Relaxed structures: In4PN3

One point defect at a time was put into In4PN3: N vacancy; In-on-P antisite; In vacancy. The perfect cell has 32 atoms. Its lattice was held, and the atoms relaxed.

A neutral N vacancy in In4PN3 (P-43m), 32-atom cell, spin-polarized, relaxed in PBE (VASP):
{"group": "I-42m", "cell": {"a": 10.559, "c": 10.559}, "sites": [["In", "8i", 0.1051, 0.1051, 0.1609], ["In", "8i", 0.1234, 0.1234, 0.6235], ["In", "16j", 0.1107, 0.3802, 0.8675], ["N", "2b", 0, 0, 0.5], ["N", "4c", 0, 0.5, 0], ["N", "16j", 0.0018, 0.2545, 0.7369], ["P", "8i", 0.2314, 0.2314, 0.004]]}

A neutral In-on-P antisite in In4PN3 (P-43m), 32-atom cell, spin-polarized, relaxed in PBE (VASP):
{"group": "I-43m", "cell": {"a": 10.559}, "sites": [["In", "2a", 0, 0, 0], ["In", "8c", 0.1461, 0.1461, 0.8539], ["In", "24g", 0.133, 0.133, 0.364], ["N", "24g", 0.0008, 0.2525, 0.2525], ["P", "6b", 0, 0, 0.5]]}

A neutral In vacancy in In4PN3 (P-43m), 32-atom cell, spin-polarized, relaxed in PBE (VASP):
{"group": "R3m", "cell": {"a": 14.932, "c": 9.144}, "sites": [["In", "9b", 0.0039, 0.502, 0.515], ["In", "9b", 0.0824, 0.1647, 0.1706], ["In", "9b", 0.1531, 0.0765, 0.8254], ["In", "18c", 0.0845, 0.4038, 0.1507], ["N", "9b", 0.0814, 0.1628, 0.9204], ["N", "9b", 0.1983, 0.0992, 0.5915], ["N", "18c", 0.0876, 0.4172, 0.9095], ["P", "3a", 0, 0, 0.3225], ["P", "9b", 0.0028, 0.5014, 0.243]]}

A neutral In vacancy in In4PN3 (P-43m), 32-atom cell, spin-polarized, relaxed in r2SCAN+D3(BJ) (VASP):
{"group": "R3m", "cell": {"a": 14.737, "c": 9.024}, "sites": [["In", "9b", 0.0048, 0.5024, 0.5151], ["In", "9b", 0.0818, 0.1635, 0.1721], ["In", "9b", 0.1529, 0.0764, 0.8272], ["In", "18c", 0.0836, 0.4033, 0.1485], ["N", "9b", 0.0813, 0.1626, 0.9224], ["N", "9b", 0.1985, 0.0993, 0.5916], ["N", "18c", 0.0876, 0.4173, 0.908], ["P", "3a", 0, 0, 0.3277], ["P", "9b", 0.0032, 0.5016, 0.2431]]}
